Relaxed structures: Si3C2

In Si3C2, every Si atom was replaced by Ge or Sn. Each began in the structure of Si3C2, and the atoms and the lattice relaxed within its symmetry.

Si3C2 (Imm2), unstable to distortion according to a learned potential, relaxed in rev-vdW-DF2 (VASP):
{"group": "Imm2", "cell": {"a": 2.856, "b": 2.885, "c": 29.859}, "sites": [["C", "2a", 0, 0, 0.3376], ["C", "2b", 0, 0.5, 0.3086], ["C", "2b", 0, 0.5, 0.7317], ["C", "2b", 0, 0.5, 0.867], ["Si", "2a", 0, 0, 0.1928], ["Si", "2a", 0, 0, 0.5389], ["Si", "2a", 0, 0, 0.7693], ["Si", "2a", 0, 0, 0.9062], ["Si", "2b", 0, 0.5, 0.1279], ["Si", "2b", 0, 0.5, 0.4701]]}

Si3C2 (Imm2), unstable to distortion according to a learned potential, relaxed in LDA (CP2K):
{"group": "Imm2", "cell": {"a": 2.809, "b": 2.839, "c": 29.287}, "sites": [["C", "2a", 0, 0, 0.3376], ["C", "2b", 0, 0.5, 0.3085], ["C", "2b", 0, 0.5, 0.7306], ["C", "2b", 0, 0.5, 0.867], ["Si", "2a", 0, 0, 0.1915], ["Si", "2a", 0, 0, 0.5417], ["Si", "2a", 0, 0, 0.7687], ["Si", "2a", 0, 0, 0.9069], ["Si", "2b", 0, 0.5, 0.1259], ["Si", "2b", 0, 0.5, 0.4717]]}

Ge3C2 (Imm2), unstable to distortion according to a learned potential, relaxed in rev-vdW-DF2 (VASP):
{"group": "Imm2", "cell": {"a": 2.999, "b": 3.002, "c": 31.492}, "sites": [["C", "2a", 0, 0, 0.3092], ["C", "2a", 0, 0, 0.7321], ["C", "2a", 0, 0, 0.8636], ["C", "2b", 0, 0.5, 0.3363], ["Ge", "2a", 0, 0, 0.1271], ["Ge", "2a", 0, 0, 0.4688], ["Ge", "2b", 0, 0.5, 0.1935], ["Ge", "2b", 0, 0.5, 0.546], ["Ge", "2b", 0, 0.5, 0.7702], ["Ge", "2b", 0, 0.5, 0.9032]]}

Ge3C2 (Imm2), unstable to distortion according to a learned potential, relaxed in LDA (CP2K):
{"group": "Imm2", "cell": {"a": 2.943, "b": 2.949, "c": 30.868}, "sites": [["C", "2a", 0, 0, 0.3091], ["C", "2a", 0, 0, 0.7319], ["C", "2a", 0, 0, 0.8638], ["C", "2b", 0, 0.5, 0.3364], ["Ge", "2a", 0, 0, 0.127], ["Ge", "2a", 0, 0, 0.4689], ["Ge", "2b", 0, 0.5, 0.1933], ["Ge", "2b", 0, 0.5, 0.5464], ["Ge", "2b", 0, 0.5, 0.7699], ["Ge", "2b", 0, 0.5, 0.9034]]}

Sn3C2 (Imm2), unstable to distortion according to a learned potential, relaxed in rev-vdW-DF2 (VASP):
{"group": "Imm2", "cell": {"a": 3.081, "b": 3.097, "c": 39.918}, "sites": [["C", "2a", 0, 0, 0.3121], ["C", "2a", 0, 0, 0.7395], ["C", "2a", 0, 0, 0.8534], ["C", "2b", 0, 0.5, 0.333], ["Sn", "2a", 0, 0, 0.123], ["Sn", "2a", 0, 0, 0.472], ["Sn", "2b", 0, 0.5, 0.2012], ["Sn", "2b", 0, 0.5, 0.5475], ["Sn", "2b", 0, 0.5, 0.7746], ["Sn", "2b", 0, 0.5, 0.8937]]}

Sn3C2 (Imm2), unstable to distortion according to a learned potential, relaxed in LDA (CP2K):
{"group": "Imm2", "cell": {"a": 3.023, "b": 3.046, "c": 38.961}, "sites": [["C", "2a", 0, 0, 0.3117], ["C", "2a", 0, 0, 0.7397], ["C", "2a", 0, 0, 0.8534], ["C", "2b", 0, 0.5, 0.3328], ["Sn", "2a", 0, 0, 0.1237], ["Sn", "2a", 0, 0, 0.4717], ["Sn", "2b", 0, 0.5, 0.2015], ["Sn", "2b", 0, 0.5, 0.5476], ["Sn", "2b", 0, 0.5, 0.7743], ["Sn", "2b", 0, 0.5, 0.8935]]}

Ge3C2 (Imm2), held on the lattice of Si3C2, relaxed in rev-vdW-DF2 (VASP):
{"group": "Imm2", "cell": {"a": 2.856, "b": 2.885, "c": 29.861}, "sites": [["C", "2a", 0, 0, 0.3376], ["C", "2b", 0, 0.5, 0.3102], ["C", "2b", 0, 0.5, 0.7296], ["C", "2b", 0, 0.5, 0.8651], ["Ge", "2a", 0, 0, 0.1892], ["Ge", "2a", 0, 0, 0.5473], ["Ge", "2a", 0, 0, 0.7691], ["Ge", "2a", 0, 0, 0.9065], ["Ge", "2b", 0, 0.5, 0.1219], ["Ge", "2b", 0, 0.5, 0.4736]]}

Ge3C2 (Imm2), held on the lattice of Si3C2, relaxed in LDA (CP2K):
{"group": "Imm2", "cell": {"a": 2.809, "b": 2.839, "c": 29.288}, "sites": [["C", "2a", 0, 0, 0.31], ["C", "2a", 0, 0, 0.7295], ["C", "2a", 0, 0, 0.8654], ["C", "2b", 0, 0.5, 0.3376], ["Ge", "2a", 0, 0, 0.1223], ["Ge", "2a", 0, 0, 0.4735], ["Ge", "2b", 0, 0.5, 0.1893], ["Ge", "2b", 0, 0.5, 0.5471], ["Ge", "2b", 0, 0.5, 0.7689], ["Ge", "2b", 0, 0.5, 0.9067]]}
